Relaxed structures: LuInCl6

The Lu and In atoms of LuInCl6 were arranged in different patterns on the sites that they share. All patterns used one cell of 16 atoms with 4 of these sites, and the atoms and the lattice relaxed.

LuInCl6 (C2/c), relaxed in HSE06+D3 (VASP):
{"group": "C2/c", "cell": {"a": 12.467, "b": 11.427, "c": 6.586, "beta": 100.34}, "sites": [["Cl", "8f", 0.1149, 0.4275, 0.1096], ["Cl", "8f", 0.1196, 0.2589, 0.652], ["Cl", "8f", 0.1197, 0.0685, 0.1128], ["In", "4e", 0, 0.4209, 0.75], ["Lu", "4e", 0, 0.0883, 0.75]]}

LuInCl6 (C2/c), relaxed in r2SCAN+D3(BJ) (VASP):
{"group": "C2/c", "cell": {"a": 12.082, "b": 11.321, "c": 6.525, "beta": 100.47}, "sites": [["Cl", "8f", 0.1191, 0.4252, 0.1129], ["Cl", "8f", 0.123, 0.0712, 0.1162], ["Cl", "8f", 0.1237, 0.2576, 0.648], ["In", "4e", 0, 0.4202, 0.75], ["Lu", "4e", 0, 0.088, 0.75]]}

LuInCl6 (C2), relaxed in HSE06+D3 (VASP):
{"group": "C2", "cell": {"a": 6.606, "b": 11.423, "c": 6.521, "beta": 109.45}, "sites": [["Cl", "4c", 0.2166, 0.181, 0.2384], ["Cl", "4c", 0.2378, 0.3536, 0.7664], ["Cl", "4c", 0.2498, 0.4957, 0.2348], ["In", "2a", 0, 0.3432, 0], ["Lu", "2a", 0, 0.0105, 0]]}

LuInCl6 (C2), relaxed in rev-vdW-DF2 (VASP):
{"group": "C2", "cell": {"a": 6.538, "b": 11.311, "c": 6.313, "beta": 109.96}, "sites": [["Cl", "4c", 0.2274, 0.1796, 0.2497], ["Cl", "4c", 0.2405, 0.3505, 0.7568], ["Cl", "4c", 0.2485, 0.0002, 0.7554], ["In", "2a", 0, 0.343, 0], ["Lu", "2a", 0, 0.0107, 0]]}

LuInCl6 (C2), relaxed in r2SCAN+D3(BJ) (VASP):
{"group": "C2", "cell": {"a": 6.532, "b": 11.313, "c": 6.314, "beta": 109.9}, "sites": [["Cl", "4c", 0.225, 0.1804, 0.2478], ["Cl", "4c", 0.2393, 0.3512, 0.7588], ["Cl", "4c", 0.2492, 0.9985, 0.7566], ["In", "2a", 0, 0.343, 0], ["Lu", "2a", 0, 0.0111, 0]]}

LuInCl6 (C2/m), relaxed in rev-vdW-DF2 (VASP):
{"group": "C2/m", "cell": {"a": 12.074, "b": 11.313, "c": 6.548, "beta": 100.47}, "sites": [["Cl", "4i", 0.1228, 0, 0.3928], ["Cl", "4i", 0.1263, 0.5, 0.9052], ["Cl", "8j", 0.1214, 0.3212, 0.3704], ["Cl", "8j", 0.1223, 0.1717, 0.8613], ["In", "4h", 0, 0.1637, 0.5], ["Lu", "4g", 0, 0.3311, 0]]}

LuInCl6 (C2/m), relaxed in r2SCAN+D3(BJ) (VASP):
{"group": "C2/m", "cell": {"a": 12.091, "b": 11.3, "c": 6.544, "beta": 100.5}, "sites": [["Cl", "4i", 0.1214, 0, 0.3944], ["Cl", "4i", 0.1258, 0.5, 0.907], ["Cl", "8j", 0.1205, 0.3194, 0.3704], ["Cl", "8j", 0.1216, 0.1719, 0.8589], ["In", "4h", 0, 0.1633, 0.5], ["Lu", "4g", 0, 0.3306, 0]]}
